Crystal record: HfZrTiSiO8 (Imm2)

HfZrTiSiO8 was modelled from HfZrTi2O8 (Imm2; itself made from TiO2 by substitution) by replacing 50% of the Ti by Si in an ordered pattern.

PBEsol: plane-wave DFT (VASP), gave the structure
HSE06: hybrid DFT (VASP), at the PBEsol geometry
MACE-MPA-0: machine-learned potential, relaxed for itself

Computing times, on virtual CPUs of a shared server
Method | k-points | One run
PBEsol (VASP) | 6×6×6 | 3 min on 1 CPU
LAK (VASP) | 6×6×6 | 6.7 min on 2 CPUs
HSE06 (VASP) | 3×3×3 | 6.4 min on 6 CPUs
MACE-MPA-0 | n/a | under 1 s on 1 CPU
One run is the wall time to compute the 12-atom cell from scratch, at fixed geometry with those k-points, plus any analysis of its bands, orbitals and charges, which differs between methods.

A machine-learned potential finds that this structure, once disturbed, distorts and gains at least 11 meV per atom. A static permittivity above about 25 can be sensitive to the pseudopotentials for Hf and Ti. Programs then differ by 10 to 40%, and two that agree can share an error.

data_HfZrTiSiO8
_symmetry_space_group_name_H-M 'Imm2'
_symmetry_Int_Tables_number 44
_cell_length_a 6.499
_cell_length_b 6.566
_cell_length_c 6.066
_cell_angle_alpha 90
_cell_angle_beta 90
_cell_angle_gamma 90
loop_
_atom_site_label
_atom_site_fract_x
_atom_site_fract_y
_atom_site_fract_z
O1 0.3151 0 0.783
O2 0 0.2064 0.4868
O3 0.3129 0 0.2186
O4 0 0.1948 0.017
Si1 0 0.5 0.4971
Ti1 0 0 0.2465
Zr1 0 0 0.7476
Hf1 0.5 0 0.4982

Property | Method and value
Band gap (eV) | PBEsol gives 2.22, HSE06 gives 3.83
Formation energy (eV/atom) | PBEsol gives −3.181, MACE-MPA-0 gives −3.191
Volume per atom (Å³) | PBEsol gives 10.78, MACE-MPA-0 gives 11.13
Mean static permittivity | PBEsol gives 88.3
Bulk modulus (GPa) | PBEsol gives 225, MACE-MPA-0 gives 196
Harmonic-mean electron mass (m_e) | PBEsol gives 1.237

In PBEsol the gap is direct; the valence edge is mainly O p; the conduction edge is mainly Ti d.

At 0 K, PBEsol finds no imaginary vibration at the zone centre.